Relaxed structures: SnSiGe2

In SnSiGe2, a fraction x of the Sn atoms was replaced by Pb. Every composition used one cell of 8 atoms with 2 of these sites, and the atoms and the lattice relaxed.

SnSiGe2 (I-42d), relaxed in PBE (VASP):
{"group": "I-42d", "cell": {"a": 5.904, "c": 11.705}, "sites": [["Ge", "8d", 0.2155, 0.25, 0.125], ["Si", "4a", 0, 0, 0], ["Sn", "4b", 0, 0, 0.5]]}

SnSiGe2 (I-42d), relaxed in LAK (VASP):
{"group": "I-42d", "cell": {"a": 5.939, "c": 11.765}, "sites": [["Ge", "8d", 0.2155, 0.25, 0.125], ["Si", "4a", 0, 0, 0], ["Sn", "4b", 0, 0, 0.5]]}

SnPbSi2Ge4 (I-4), relaxed in PBE (VASP):
{"group": "I-4", "cell": {"a": 5.958, "c": 11.782}, "sites": [["Ge", "8g", 0.2101, 0.245, 0.1269], ["Pb", "2b", 0, 0, 0.5], ["Si", "2a", 0, 0, 0], ["Si", "2c", 0, 0.5, 0.25], ["Sn", "2d", 0, 0.5, 0.75]]}

SnPbSi2Ge4 (I-4), relaxed in LAK (VASP):
{"group": "I-4", "cell": {"a": 5.997, "c": 11.842}, "sites": [["Ge", "8g", 0.2097, 0.2448, 0.127], ["Pb", "2b", 0, 0, 0.5], ["Si", "2a", 0, 0, 0], ["Si", "2c", 0, 0.5, 0.25], ["Sn", "2d", 0, 0.5, 0.75]]}

PbSiGe2 (I-42d), relaxed in PBE (VASP):
{"group": "I-42d", "cell": {"a": 6.021, "c": 11.848}, "sites": [["Ge", "8d", 0.2045, 0.25, 0.125], ["Pb", "4b", 0, 0, 0.5], ["Si", "4a", 0, 0, 0]]}

PbSiGe2 (I-42d), relaxed in LAK (VASP):
{"group": "I-42d", "cell": {"a": 6.065, "c": 11.909}, "sites": [["Ge", "8d", 0.2036, 0.25, 0.125], ["Pb", "4b", 0, 0, 0.5], ["Si", "4a", 0, 0, 0]]}
